SrEu3Ge6Si2 (C2)

The starting structure is that of Sr3CaSi8 (R32), with Sr replaced by Eu, Ca replaced by Sr, and the Si on one of its sites replaced by Ge.

Method
VASP relaxed the atoms and the lattice in PBE+U, with PBE PAW potentials (Si, Ge_d, Sr_sv, Eu), a 520 eV cutoff, Gaussian smearing of 0.1 eV, U = 6 eV on Eu f and 4×4×2 k-points along the computed cell's own vectors. The spins are collinear and spin–orbit coupling is left out, so no moment has an orbital part. An atom's moment is the part within a sphere round it, so the atoms' moments needn't add up to the cell's. In a test, a search of spin orders like the one below ended with antiparallel spins for three in four known antiferromagnets, and with parallel ones for seven in eight ferromagnets.

Computing times, on virtual CPUs of a shared Intel Xeon server
Method | k-points | Work | Runs | Total CPU time
PBE+U (VASP) | 4×4×2 | 1 cell of 24 atoms, relaxed | 12 | 40 h
A total includes any relaxation, mostly from another method's geometry, and further runs for band edges, spin states, other properties or references, whose cells and meshes can differ.

The relaxed crystal lies within 0.1 Å of the higher symmetry R32. In a test of crystals so near a higher symmetry, about one in twenty had stopped over 1 meV per atom short of its minimum. The PBE+U formation energy is against the pure elements, each relaxed by the same method, and has no fitted corrections. In a test on known compounds, such values lay typically 0.05 eV per atom from measured enthalpies, and over 0.18 in one case of ten. It doesn't show whether the crystal is stable against other compounds.

Structure
The crystal is monoclinic (C2). Its 24-atom cell in fractional coordinates:
a, b, c = 6.718, 6.718, 13.392 Å; α, β, γ = 89.74°, 89.74°, 89.72°
Si 0.1953 0.1952 0.0979
Si 0.8048 0.8047 0.4021
Si 0.1953 0.1952 0.5979
Si 0.8048 0.8047 0.9021
Ge 0.0526 0.6947 0.2804
Ge 0.5619 0.0528 0.3475
Ge 0.6945 0.5615 0.0261
Ge 0.9472 0.4381 0.1525
Ge 0.4385 0.3055 0.4739
Ge 0.3053 0.9474 0.2196
Ge 0.0526 0.6947 0.7804
Ge 0.5619 0.0528 0.8475
Ge 0.6945 0.5615 0.5261
Ge 0.9472 0.4381 0.6525
Ge 0.4385 0.3055 0.9739
Ge 0.3053 0.9474 0.7196
Sr 0.5001 0.4999 0.25
Sr 0.5001 0.4999 0.75
Eu 0.7528 0.9997 0.1234
Eu 0.2466 0.7534 0
Eu 0.0003 0.2472 0.3766
Eu 0.7528 0.9997 0.6234
Eu 0.2466 0.7534 0.5
Eu 0.0003 0.2472 0.8766

Spin moments in μB, in the same order of atoms:
PBE+U: −0.01 0.01 0.01 −0.01 0.00 0.00 −0.01 0.00 0.01 0.00 0.00 0.00 0.01 0.00 −0.01 0.00 0.00 0.00 6.74 6.75 −6.74 −6.74 −6.75 6.74

Results
Property | Method and value
Net spin moment of the 24-atom cell | PBE+U gives 0.00 μB
Formation energy | PBE+U gives −0.419 eV/atom
Volume | PBE+U gives 25.19 Å³ per atom

In PBE+U the state given has antiparallel spins that cancel, and no gap or one of under 0.1 eV. Its spins started with sizes of 7 μB on Eu. The cell was doubled to hold this order. The crystal was first relaxed from a start with parallel spins, and two other patterns of signs were then tried at that geometry. The lower lay 1 meV per atom of Eu below the first state, so it was relaxed in its turn and is the one given. The first had parallel spins, with a net moment of 42.03 μB for this cell. So small a difference leaves the true order open. The relaxation kept the symmetry of the atoms and their starting spins. Any distortions of under 0.02 Å were then averaged out. The crystal started in the space group R32 and ended in C2. That change may belong to this one state at 0 K, and need not be seen in a sample.